InGeSbS (P3m1)

This crystal was built from InGeAsS (P3m1) by replacing As by Sb.

The geometry is from r2SCAN+D3(BJ) (VASP, 500 eV cutoff) under symmetry constraints. Values from the hybrid HSE06+D3(BJ) (VASP) follow a separate relaxation.

Computing times, on virtual CPUs of a shared Intel Xeon server
Method | k-points | One run
r2SCAN+D3(BJ) (VASP) | 8×8×4 | 92 s on 1 CPU
mBEEF (VASP) | 8×8×4 | 2 min on 1 CPU
r2SCAN+rVV10 (VASP) | 8×8×4 | 3.6 min on 1 CPU
CAM-B3LYP (VASP) | 5×5×2 | 12 min on 1 CPU
HSE06+D3(BJ) (VASP) | 4×4×2 | 4.5 min on 2 CPUs
One run is the wall time to compute the 4-atom cell from scratch, at fixed geometry with those k-points, plus any analysis of its bands, orbitals and charges, which differs between methods. Semilocal runs correct the energies, forces and stresses of HSE06+D3(BJ) (VASP) for a coarse k-mesh, and a single run's time leaves them out.

Spin-orbit coupling is left out of the gap, though the crystal holds Sb. The formation energy's elemental references include the S8 molecule. A mobility here is the drift mobility that phonons alone allow, with no impurities, defects or alloy disorder; a Hall mobility can be 0.6 to 2 times that. It is from the Boltzmann equation at the r2SCAN+D3(BJ) geometry, with bands fitted to a separate HSE06 run and spin–orbit coupling added. The phonons and couplings are PBEsol's, as the program for them takes no meta-GGA. The phonons are adjusted to match the speeds of sound and zone-centre vibrations of r2SCAN+D3(BJ) (VASP), and PBEsol's permittivity is lowered by a rule tuned to measured ones. In tests with r2SCAN the mobility was 0.7 to 1.2 times the highest measured one for the purest crystals (Si, Ge, GaAs and InP). Across 33 crystals this ratio was typically 1.3, as it was with PBEsol, and between 0.8 and 5 in four cases out of five. A change of under about 10% can be numerical. HSE06+D3(BJ) (VASP): In tests on layered crystals, this functional made a layer's own lattice about 1% too small, and put the layers about 3% too close. The HSE06+D3(BJ) k-mesh is coarse, which can put its gap about 0.05 eV off. A review of the runs doubts the band gap from HSE06+D3(BJ) (VASP), as the cell may not be fully relaxed. A review of the runs doubts the band gap from HSE06+D3(BJ) (VASP), as the run may have ended in a false, metastable or unconverged electronic or spin state.

Property | Method and value
Band gap (eV) | r2SCAN+D3(BJ) gives 0.64, HSE06+D3(BJ) gives 0.64
Formation energy (eV/atom) | r2SCAN+D3(BJ) gives −0.310, HSE06+D3(BJ) gives −0.261
Volume per atom (Å³) | r2SCAN+D3(BJ) gives 28.12, HSE06+D3(BJ) gives 26.55
Electron mobility at 300 K (mean over directions), in cm²/(V s) | r2SCAN+D3(BJ) gives 1631

In r2SCAN+D3(BJ) the gap is indirect. CAM-B3LYP typically makes a semiconductor's gap 2.5 eV too wide. The hybrid CAM-B3LYP in the program VASP disagrees on the band gap, giving 3.02 eV. Rev-vdW-DF2 in the program Quantum ESPRESSO disagrees on the band gap, giving 0.28 eV.

At 0 K, r2SCAN+D3(BJ) finds no imaginary vibration at the zone centre.

The crystal is trigonal (P3m1). Its primitive cell in JSON:
{"lattice_angstrom": [[4.009, 0.0, 0.0], [-2.0045, 3.4719, 0.0], [0.0, 0.0, 8.0824]], "species": ["S", "Ge", "Sb", "In"], "fractional": [[0.6667, 0.3333, 0.8516], [0.0, 0.0, 0.3076], [0.3333, 0.6667, 0.463], [0.0, 0.0, 0.9847]]}